Crystal record: TaMo5Rh2 (P-4m2)

This crystal was built from TaV5Rh2 (P-4m2) by replacing V by Mo.

How was it computed?
r2SCAN: meta-GGA DFT (our DFT code), gave the structure
HSE06: hybrid DFT (our DFT code), at the r2SCAN geometry
PBEsol: plane-wave DFT (our DFT code), relaxed for itself
HSE03+SOC: hybrid DFT (our DFT code), at the r2SCAN geometry

Computing times, on virtual CPUs of a shared Intel Xeon server
Method | k-points | One run
r2SCAN (our DFT code) | 7×7×7 | 75 s on 1 CPU
r2SCAN (GPAW) | 7×7×7 | not given
PBEsol (our DFT code) | 7×7×7 | 48 s on 1 CPU
OFR2 (VASP) | 7×7×7 | not given
r2SCAN+SOC (our DFT code) | 7×7×7 | 2.5 min on 2 CPUs
HSE06 (our DFT code) | 6×6×6 | 90 s on 4 CPUs
HSE03+SOC (our DFT code) | 6×6×6 | 4.3 min on 16 CPUs
One run is the wall time to compute the 8-atom cell from scratch, at fixed geometry with those k-points, plus any analysis of its bands, orbitals and charges, which differs between methods.

HSE06 tends to make a metal's bands too wide and its moments too large, so a GGA is often nearer to measurement. HSE03+SOC tends to make a metal's bands too wide and its moments too large, so a GGA is often nearer to measurement. HSE03 is the screened hybrid HSE with about the range that was first printed for it, which is shorter than HSE06's. The density of states is a broadened average over interpolated bands, and can be 20% or more from the value at the Fermi level itself.

Where are the atoms?
The crystal is tetragonal (P-4m2). Its primitive cell in POSCAR format:
TaMo5Rh2
1.0
4.9662 0 0
0 4.9662 0
0 0 5.0331
Mo Rh Ta
5 2 1
Direct
0 0 0.5
0.2484 0.5 0.2611
0.5 0.7516 0.7389
0.7516 0.5 0.2611
0.5 0.2484 0.7389
0 0.5 0.7671
0.5 0 0.2329
0 0 0

What does the calculation predict?
Property | Method and value
Formation energy (eV/atom) | r2SCAN gives −0.065, PBEsol gives −0.074
Volume per atom (Å³) | r2SCAN gives 15.52, PBEsol gives 15.25
Bulk modulus (GPa) | PBEsol gives 274
Density of states at E_F (states/eV per atom) | r2SCAN gives 1.09, HSE06 gives 0.90, PBEsol gives 1.18, HSE03+SOC gives 0.98
Shear modulus (GPa) | PBEsol gives 106
Debye temperature from elasticity (K) | PBEsol gives 403
Highest phonon at Γ (cm⁻¹) | PBEsol gives 297

It has no band gap in r2SCAN, and the states at the Fermi level are mainly Mo d and Rh d. It has none in HSE06 or HSE03+SOC either. The machine-learned potential MACE-MPA-0 disagrees on the highest TO phonon at Γ, giving 215 cm⁻¹.

What is known of its stability?
At 0 K, PBEsol finds an imaginary vibration in a supercell of 216 atoms, which may only come from too few k-points.